Relaxed structures: PdAuSn8

Shear strain was applied to PdAuSn8 between [001] and [100]. The strain is the decrease of the right angle between them, in hundredths of a radian. Indices refer to the conventional cell of the ordered crystal (C222). Only the atoms relaxed in the strained cells.

PdAuSn8 (C222), +1.12% shear strain between [001] and [100], relaxed in PBE (VASP):
{"group": "C2", "cell": {"a": 6.636, "b": 11.795, "c": 6.551, "beta": 90.64}, "sites": [["Au", "2b", 0, 0.5089, 0.5], ["Pd", "2a", 0, 0.0074, 0], ["Sn", "4c", 0.1615, 0.1363, 0.6725], ["Sn", "4c", 0.1618, 0.8794, 0.3291], ["Sn", "4c", 0.1731, 0.6343, 0.8404], ["Sn", "4c", 0.1739, 0.3821, 0.161]]}

PdAuSn8 (C222), +2.25% shear strain between [001] and [100], relaxed in PBE (VASP):
{"group": "C2", "cell": {"a": 6.636, "b": 11.795, "c": 6.551, "beta": 91.29}, "sites": [["Au", "2b", 0, 0.5095, 0.5], ["Pd", "2a", 0, 0.0071, 0], ["Sn", "4c", 0.1616, 0.136, 0.6734], ["Sn", "4c", 0.1621, 0.879, 0.3296], ["Sn", "4c", 0.1727, 0.6346, 0.8408], ["Sn", "4c", 0.1745, 0.3823, 0.1618]]}

PdAuSn8 (C222), +3.38% shear strain between [001] and [100], relaxed in PBE (VASP):
{"group": "C2", "cell": {"a": 6.637, "b": 11.795, "c": 6.552, "beta": 91.94}, "sites": [["Au", "2b", 0, 0.5098, 0.5], ["Pd", "2a", 0, 0.0069, 0], ["Sn", "4c", 0.1619, 0.1357, 0.6742], ["Sn", "4c", 0.1621, 0.8787, 0.3301], ["Sn", "4c", 0.1722, 0.6349, 0.8411], ["Sn", "4c", 0.1752, 0.3824, 0.1625]]}
